Relaxed structures: Ga2Al3N5

One point defect at a time was put into Ga2Al3N5: N vacancy (site 5 of 5); Ga vacancy (site 1 of 2); N interstitial. The perfect cell has 40 atoms. Its lattice was held, and the atoms relaxed.

A neutral N vacancy (site 5 of 5) in Ga2Al3N5 (R3m), 40-atom cell, spin-polarized, relaxed in r2SCAN:
{"group": "R3m", "cell": {"a": 6.252, "c": 38.293}, "sites": [["Al", "3a", 0, 0, 0.0994], ["Al", "3a", 0, 0, 0.7007], ["Al", "3a", 0, 0, 0.9002], ["Al", "9b", 0.0004, 0.5002, 0.7008], ["Al", "9b", 0.1674, 0.3347, 0.2331], ["Al", "9b", 0.1682, 0.3364, 0.4332], ["Ga", "3a", 0, 0, 0.3], ["Ga", "3a", 0, 0, 0.496], ["Ga", "9b", 0, 0.5, 0.5], ["Ga", "9b", 0.1667, 0.3334, 0.6336], ["N", "3a", 0, 0, 0.05], ["N", "3a", 0, 0, 0.2488], ["N", "3a", 0, 0, 0.6517], ["N", "3a", 0, 0, 0.8511], ["N", "9b", 0.0001, 0.5001, 0.2492], ["N", "9b", 0.0006, 0.5003, 0.0504], ["N", "9b", 0.1669, 0.3337, 0.985], ["N", "9b", 0.1673, 0.3346, 0.7821], ["N", "9b", 0.1677, 0.3354, 0.1839]]}

A neutral N vacancy (site 5 of 5) in Ga2Al3N5 (R3m), 40-atom cell, spin-polarized, relaxed in PBEsol:
{"group": "R3m", "cell": {"a": 6.26, "c": 38.324}, "sites": [["Al", "3a", 0, 0, 0.0994], ["Al", "3a", 0, 0, 0.7008], ["Al", "3a", 0, 0, 0.9002], ["Al", "9b", 0.0004, 0.5002, 0.7008], ["Al", "9b", 0.1673, 0.3347, 0.2332], ["Al", "9b", 0.1677, 0.3355, 0.4333], ["Ga", "3a", 0, 0, 0.2999], ["Ga", "3a", 0, 0, 0.4961], ["Ga", "9b", 0.0002, 0.5001, 0.5], ["Ga", "9b", 0.1667, 0.3333, 0.6336], ["N", "3a", 0, 0, 0.05], ["N", "3a", 0, 0, 0.2488], ["N", "3a", 0, 0, 0.6516], ["N", "3a", 0, 0, 0.851], ["N", "9b", 0.0001, 0.5001, 0.2492], ["N", "9b", 0.0008, 0.5004, 0.0504], ["N", "9b", 0.1669, 0.3337, 0.9849], ["N", "9b", 0.1673, 0.3346, 0.7822], ["N", "9b", 0.1678, 0.3356, 0.1838]]}

A neutral Ga vacancy (site 1 of 2) in Ga2Al3N5 (R3m), 40-atom cell, spin-polarized, relaxed in r2SCAN:
{"group": "R3m", "cell": {"a": 6.252, "c": 38.293}, "sites": [["Al", "3a", 0, 0, 0.0997], ["Al", "3a", 0, 0, 0.7001], ["Al", "3a", 0, 0, 0.9], ["Al", "9b", 0.0009, 0.5005, 0.7007], ["Al", "9b", 0.0012, 0.5006, 0.9008], ["Al", "9b", 0.17, 0.34, 0.4326], ["Ga", "3a", 0, 0, 0.301], ["Ga", "9b", 0.0044, 0.5022, 0.4992], ["Ga", "9b", 0.1671, 0.3342, 0.6335], ["N", "3a", 0, 0, 0.0503], ["N", "3a", 0, 0, 0.2507], ["N", "3a", 0, 0, 0.4423], ["N", "3a", 0, 0, 0.6512], ["N", "3a", 0, 0, 0.8508], ["N", "9b", 0.0007, 0.5004, 0.4483], ["N", "9b", 0.0012, 0.5006, 0.6518], ["N", "9b", 0.028, 0.514, 0.8522], ["N", "9b", 0.1669, 0.3338, 0.5826], ["N", "9b", 0.1672, 0.3344, 0.3831]]}

A neutral Ga vacancy (site 1 of 2) in Ga2Al3N5 (R3m), 40-atom cell, spin-polarized, relaxed in PBEsol:
{"group": "R3m", "cell": {"a": 6.26, "c": 38.324}, "sites": [["Al", "3a", 0, 0, 0.0997], ["Al", "3a", 0, 0, 0.7002], ["Al", "3a", 0, 0, 0.9], ["Al", "9b", 0.0006, 0.5003, 0.9007], ["Al", "9b", 0.0007, 0.5004, 0.7008], ["Al", "9b", 0.1687, 0.3375, 0.4327], ["Ga", "3a", 0, 0, 0.3011], ["Ga", "9b", 0.004, 0.502, 0.4991], ["Ga", "9b", 0.1671, 0.3341, 0.6335], ["N", "3a", 0, 0, 0.0503], ["N", "3a", 0, 0, 0.2506], ["N", "3a", 0, 0, 0.4426], ["N", "3a", 0, 0, 0.6512], ["N", "3a", 0, 0, 0.8507], ["N", "9b", 0.0007, 0.5003, 0.4484], ["N", "9b", 0.0012, 0.5006, 0.6517], ["N", "9b", 0.0278, 0.5139, 0.8521], ["N", "9b", 0.1669, 0.3339, 0.5826], ["N", "9b", 0.1672, 0.3345, 0.3829]]}

A neutral N interstitial in Ga2Al3N5 (R3m), 40-atom cell, spin-polarized, relaxed in r2SCAN:
41
Lattice="-3.1262 -5.4147 0 3.1262 -5.4147 0 0 3.6098 12.7643" pbc="T T T"
Ga -0.015 -5.407 0.021
Ga 3.09 -5.389 0.04
Ga 1.553 -2.69 0.021
Ga 1.54 -8.104 0.137
N -0.025 -5.389 1.966
N 1.533 -2.691 1.966
N -0.043 0.03 1.981
N -1.596 -2.683 2.055
Al -1.595 -6.294 2.517
Al -0.046 -9.001 2.589
Al 1.524 -6.282 2.589
Al -0.022 -3.592 2.577
N -1.603 -6.289 4.374
N -0.056 -8.994 4.471
N 1.513 -6.276 4.471
N -0.035 -3.585 4.458
Al -0.078 -7.17 5.029
Al -1.609 -4.516 5
Al -0.016 -1.756 5
Al 1.514 -4.479 5.101
N -1.626 -4.549 6.848
N 0.004 -1.725 6.848
N -0.113 -7.149 6.907
N 1.501 -4.472 6.987
Ga -1.634 -2.661 7.213
Ga -0.056 0.037 7.639
Ga -0.066 -5.358 7.669
Ga 1.485 -2.671 7.669
N -1.103 -2.968 8.922
N -0.016 -5.428 9.64
N 1.571 -2.68 9.64
N -0.031 0.023 9.63
N -1.643 -2.656 10.152
Al 1.548 -0.889 10.23
Al 0.033 -3.624 10.259
Al -1.605 -0.8 10.339
Al -0.105 1.797 10.339
N 1.536 -0.882 12.1
N 0.027 -3.62 12.157
N -1.586 -0.852 12.196
N -0.051 1.806 12.196

A neutral N interstitial in Ga2Al3N5 (R3m), 40-atom cell, spin-polarized, relaxed in PBEsol:
41
Lattice="-3.1302 -5.4216 0 3.1302 -5.4216 0 0 3.6144 12.7747" pbc="T T T"
Ga -0.012 -5.417 0.018
Ga 3.096 -5.397 0.038
Ga 1.56 -2.696 0.018
Ga 1.547 -8.117 0.14
N -0.024 -5.397 1.963
N 1.536 -2.695 1.963
N -0.044 0.03 1.979
N -1.597 -2.688 2.059
Al -1.597 -6.302 2.515
Al -0.046 -9.013 2.591
Al 1.527 -6.289 2.591
Al -0.019 -3.598 2.579
N -1.608 -6.296 4.376
N -0.059 -9.004 4.477
N 1.513 -6.283 4.477
N -0.036 -3.589 4.464
Al -0.081 -7.177 5.033
Al -1.613 -4.519 5.003
Al -0.019 -1.758 5.003
Al 1.514 -4.484 5.108
N -0.123 -7.153 6.915
N -1.632 -4.552 6.857
N 0 -1.725 6.857
N 1.5 -4.476 6.997
Ga -1.645 -2.66 7.224
Ga -0.06 0.039 7.647
Ga -0.071 -5.359 7.676
Ga 1.48 -2.673 7.676
N -1.105 -2.971 8.932
N -0.014 -5.438 9.643
N 1.576 -2.683 9.643
N -0.029 0.022 9.635
N -1.64 -2.663 10.16
Al 1.551 -0.891 10.236
Al 0.042 -3.634 10.266
Al -1.604 -0.799 10.346
Al -0.106 1.796 10.346
N 1.541 -0.885 12.11
N 0.032 -3.628 12.167
N -1.584 -0.855 12.208
N -0.047 1.807 12.208
